Relaxed structures: Cr3Se4

Films of Cr3Se4 with (001) faces were cut to different thicknesses. Each has the bulk's composition, and bare surfaces. The in-plane lattice was held at the bulk's, and all atoms relaxed.

The (001) surface of Cr3Se4 (C2/m), 5.7 Å film, spin-polarized, relaxed in PBE (Quantum ESPRESSO):
7
Lattice="3.675 0 0 -1.8375 6.662 0 0 0 18.1561" pbc="T T F"
Se 0 4.011 6.928
Se 0 0.264 8.033
Cr 0 2.596 8.693
Cr 0 5.191 9.078
Cr 1.838 1.125 9.463
Se 1.838 3.457 10.123
Se 0 6.372 11.228

The (001) surface of Cr3Se4 (C2/m), 11.4 Å film, spin-polarized, relaxed in PBE (Quantum ESPRESSO):
14
Lattice="3.675 0 0 -1.8375 6.662 0 0 0 23.8764" pbc="T T F"
Se 0 4.768 6.634
Cr 0 2.661 7.703
Se 0 0.419 8.909
Cr 0 5.272 9.035
Se 1.838 3.38 9.293
Cr 1.838 1.208 10.709
Se 0 5.511 11.636
Se 0 1.93 12.24
Cr 1.838 6.233 13.168
Se 1.838 4.061 14.583
Cr 0 2.17 14.842
Se 1.838 0.361 14.968
Cr 0 4.78 16.174
Se 0 2.674 17.242

The (001) surface of Cr3Se4 (C2/m), 17.2 Å film, spin-polarized, relaxed in PBE (Quantum ESPRESSO):
21
Lattice="3.675 0 0 -1.8375 6.662 0 0 0 29.5968" pbc="T T F"
Se 0 4.775 6.636
Cr 0 2.667 7.699
Se 0 0.422 8.904
Cr 0 5.277 9.038
Se 1.838 3.384 9.291
Cr 1.838 1.213 10.701
Se 0 5.519 11.643
Se 0 1.947 12.226
Cr 1.838 6.255 13.179
Se 1.838 4.11 14.672
Cr 0 2.25 14.798
Se 1.838 0.391 14.924
Cr 0 4.908 16.418
Se 0 2.553 17.371
Se 1.838 5.643 17.954
Cr 1.838 3.287 18.896
Se 1.838 1.116 20.306
Cr 1.838 5.886 20.559
Se 0 4.078 20.693
Cr 0 1.834 21.898
Se 1.838 6.387 22.96
